Relaxed structures: Ga5Al2Sb7

The amount of Sn in Ga5Al2Sb7 was varied, by putting it in place of one Sb atom (site 4 of 4) in cells of 28 and 14 atoms. In each cell the atoms and the lattice relaxed.

Ga5Al2Sb7 (I-4m2), relaxed in r2SCAN+D3(BJ)-ATM:
{"group": "I-4m2", "cell": {"a": 4.34, "c": 42.622}, "sites": [["Al", "4e", 0, 0, 0.2861], ["Ga", "2a", 0, 0, 0], ["Ga", "4e", 0, 0, 0.1422], ["Ga", "4e", 0, 0, 0.4289], ["Sb", "2c", 0, 0.5, 0.25], ["Sb", "4f", 0, 0.5, 0.1067], ["Sb", "4f", 0, 0.5, 0.5356], ["Sb", "4f", 0, 0.5, 0.6779]]}

Sn substituting for Sb (site 4 of 4) in Ga5Al2Sb7 (I-4m2), 7.14% Sn, spin-polarized, relaxed in r2SCAN (doubtful: the k-mesh, or the interpolation on it, may be too coarse):
28
Lattice="-4.3328 4.3305 0 -4.3328 -4.3305 0 -2.1664 -2.1653 21.6661" pbc="T T T"
Sn -6.499 0 1.539
Sb -2.166 0 1.538
Ga -6.499 -2.141 3.095
Ga -6.499 2.141 3.095
Sb -4.333 -2.165 4.643
Sb -4.333 2.165 4.643
Ga -8.656 0 6.189
Ga -4.342 0 6.189
Sb -6.499 0 7.739
Sb -2.166 0 7.719
Al -6.499 -2.17 9.284
Al -2.167 -2.161 9.284
Sb -8.666 -2.165 10.839
Sb -4.333 -2.165 10.842
Al -8.664 -0.002 12.397
Al -4.334 0.001 12.397
Sb -6.499 -4.331 13.948
Sb -6.499 0 13.951
Ga -6.495 -2.166 15.488
Ga -2.171 -2.164 15.488
Sb -8.666 -2.165 17.014
Sb -4.333 -2.165 17.032
Ga -8.665 -0.009 18.559
Ga -4.333 0.009 18.559
Sb -6.499 -4.331 20.104
Sb -6.499 0 20.104
Ga -10.807 -2.165 21.657
Ga -6.524 -2.165 21.657

Sn substituting for Sb (site 4 of 4) in Ga5Al2Sb7 (I-4m2), 7.14% Sn, spin-polarized, relaxed in PBEsol (doubtful: the k-mesh, or the interpolation on it, may be too coarse):
28
Lattice="-4.3179 4.316 0 -4.3179 -4.316 0 -2.159 -2.158 21.5823" pbc="T T T"
Sn -6.477 0 1.533
Sb -2.159 0 1.532
Ga -6.477 -2.135 3.079
Ga -6.477 2.135 3.079
Sb -4.318 -2.158 4.621
Sb -4.318 2.158 4.621
Ga -8.625 0 6.161
Ga -4.329 0 6.161
Sb -6.477 0 7.706
Sb -2.159 0 7.682
Al -6.476 -2.164 9.246
Al -2.16 -2.152 9.246
Sb -8.636 -2.158 10.796
Sb -4.318 -2.158 10.8
Al -8.634 -0.002 12.35
Al -4.32 0.002 12.35
Sb -6.477 -4.316 13.898
Sb -6.477 0 13.902
Ga -6.472 -2.159 15.431
Ga -2.164 -2.157 15.431
Sb -8.636 -2.158 16.949
Sb -4.318 -2.158 16.97
Ga -8.636 -0.01 18.489
Ga -4.318 0.01 18.489
Sb -6.477 -4.316 20.029
Sb -6.477 0 20.029
Ga -10.771 -2.158 21.575
Ga -6.501 -2.158 21.575

Sn substituting for Sb (site 4 of 4) in Ga5Al2Sb7 (I-4m2), 7.14% Sn, spin-polarized, relaxed in r2SCAN+D3(BJ)-ATM (doubtful: the k-mesh, or the interpolation on it, may be too coarse):
28
Lattice="-4.3144 4.3121 0 -4.3143 -4.3119 0 -2.1571 -2.156 21.5791" pbc="T T T"
Sn -6.472 0 1.534
Sb -2.157 0 1.532
Ga -6.471 -2.133 3.082
Ga -6.472 2.133 3.082
Sb -4.314 -2.156 4.623
Sb -4.314 2.156 4.622
Ga -8.619 0 6.162
Ga -4.324 0 6.162
Sb -6.472 0 7.707
Sb -2.157 0 7.686
Al -6.471 -2.161 9.245
Al -2.158 -2.151 9.245
Sb -8.629 -2.156 10.795
Sb -4.314 -2.156 10.798
Al -8.627 -0.002 12.348
Al -4.316 0.002 12.348
Sb -6.471 -4.312 13.893
Sb -6.472 0 13.897
Ga -6.467 -2.157 15.427
Ga -2.162 -2.155 15.427
Sb -8.629 -2.156 16.946
Sb -4.314 -2.156 16.965
Ga -8.628 -0.009 18.486
Ga -4.315 0.009 18.486
Sb -6.471 -4.312 20.024
Sb -6.472 0 20.024
Ga -10.761 -2.156 21.57
Ga -6.497 -2.156 21.57

Sn substituting for Sb (site 4 of 4) in Ga5Al2Sb7 (I-4m2), 14.3% Sn, relaxed in r2SCAN (doubtful: the k-mesh, or the interpolation on it, may be too coarse):
14
Lattice="-4.3228 0 0 0 4.3223 0 -2.1614 2.1612 -21.773" pbc="T T T"
Sn -4.323 2.161 -20.227
Ga -4.323 4.322 -18.618
Sb -2.161 4.322 -17.073
Ga -2.161 2.161 -15.522
Sb -4.323 2.161 -13.982
Al -4.323 4.322 -12.428
Sb -2.161 4.322 -10.87
Al -2.161 2.161 -9.313
Sb -4.323 2.161 -7.761
Ga -4.323 4.322 -6.223
Sb -2.161 4.322 -4.689
Ga -2.161 2.161 -3.154
Sb -4.323 2.161 -1.605
Ga -4.323 4.322 -0.059

Sn substituting for Sb (site 4 of 4) in Ga5Al2Sb7 (I-4m2), 14.3% Sn, relaxed in PBEsol (doubtful: the k-mesh, or the interpolation on it, may be too coarse):
14
Lattice="-4.3086 0 0 0 4.3081 0 -2.1543 2.1541 -21.6788" pbc="T T T"
Sn -4.309 2.154 -20.139
Ga -4.309 4.308 -18.543
Sb -2.154 4.308 -17.004
Ga -2.154 2.154 -15.46
Sb -4.309 2.154 -13.927
Al -4.309 4.308 -12.377
Sb -2.154 4.308 -10.823
Al -2.154 2.154 -9.272
Sb -4.309 2.154 -7.723
Ga -4.309 4.308 -6.193
Sb -2.154 4.308 -4.665
Ga -2.154 2.154 -3.138
Sb -4.309 2.154 -1.594
Ga -4.309 4.308 -0.054

Sn substituting for Sb (site 4 of 4) in Ga5Al2Sb7 (I-4m2), 14.3% Sn, relaxed in r2SCAN+D3(BJ)-ATM (doubtful: the k-mesh, or the interpolation on it, may be too coarse):
14
Lattice="-4.3046 0 0 0 4.3041 0 -2.1523 2.1521 -21.6874" pbc="T T T"
Sn -4.305 2.152 -20.148
Ga -4.305 4.304 -18.548
Sb -2.152 4.304 -17.009
Ga -2.152 2.152 -15.463
Sb -4.305 2.152 -13.929
Al -4.305 4.304 -12.38
Sb -2.152 4.304 -10.827
Al -2.152 2.152 -9.276
Sb -4.305 2.152 -7.729
Ga -4.305 4.304 -6.197
Sb -2.152 4.304 -4.669
Ga -2.152 2.152 -3.14
Sb -4.305 2.152 -1.597
Ga -4.305 4.304 -0.056

Sn substituting for Sb (site 4 of 4) in Ga5Al2Sb7 (I-4m2), 14.3% Sn, relaxed in HSE06:
14
Lattice="-4.3348 0 0 0 4.3219 0 -2.1674 2.161 -21.7777" pbc="T T T"
Sn -4.335 2.161 -20.258
Ga -4.335 4.322 -18.62
Sb -2.167 4.322 -17.076
Ga -2.167 2.161 -15.518
Sb -4.335 2.161 -13.976
Al -4.335 4.322 -12.424
Sb -2.167 4.322 -10.872
Al -2.167 2.161 -9.318
Sb -4.335 2.161 -7.769
Ga -4.335 4.322 -6.227
Sb -2.167 4.322 -4.689
Ga -2.167 2.161 -3.15
Sb -4.335 2.161 -1.6
Ga -4.335 4.322 -0.058
